Crystal record: CdZnSiO4 (Pmc21)

CdZnSiO4 was built from CdZnSnO4 (Pmc21; itself made from Cd2SnO4 by substitution) by replacing Sn by Si.

VASP relaxed the cell in PBEsol, with PBE PAW potentials (O, Si, Zn, Cd), a 520 eV cutoff, Gaussian smearing of 0.1 eV. A copy was also relaxed with the machine-learned potential CHGNet 0.3.0.

Computing times, on virtual CPUs of a shared server
Method | k-points | One run
PBEsol (VASP) | 11×7×4 | 2.6 min on 4 CPUs
CHGNet 0.3.0 | n/a | under 1 s on 1 CPU
One run is the wall time to compute the 14-atom cell from scratch, at fixed geometry with those k-points, plus any analysis of its bands, orbitals and charges, which differs between methods.

The crystal is orthorhombic (Pmc21). Its primitive cell in extended XYZ format, in Å:
14
Lattice="2.8448 0 0 0 5.1816 0 0 0 9.4822" pbc="T T T"
O 0 4.462 7.807
O 0 3.05 1.605
O 0 2.132 6.346
O 0 0.72 3.066
O 1.422 0.198 5.224
O 1.422 2.413 4.343
O 1.422 4.983 0.482
O 1.422 2.768 9.084
Zn 1.422 3.653 6.406
Zn 1.422 1.529 1.665
Cd 1.422 4.148 3.059
Cd 1.422 1.033 7.801
Si 0 3.83 0.002
Si 0 1.352 4.744

Zn has 6 O at 2.08 to 2.41 Å; Cd has 6 O at 2.16 to 2.49 Å; Si has 6 O at 1.78 to 1.89 Å.

Property | PBEsol | CHGNet 0.3.0
Band gap (eV) | 1.54 | n/a
Formation energy (eV/atom) | −1.844 | n/a
Volume per atom (Å³) | 9.98 | 10.31
Harmonic-mean electron mass (m_e) | 0.233 | n/a
Harmonic-mean hole mass (m_e) | 1.33 | n/a

In PBEsol the gap is direct; the valence edge is mainly O p; the conduction edge is mainly O s, Cd s and Zn s.

At 0 K, CHGNet 0.3.0 finds it unstable against strain.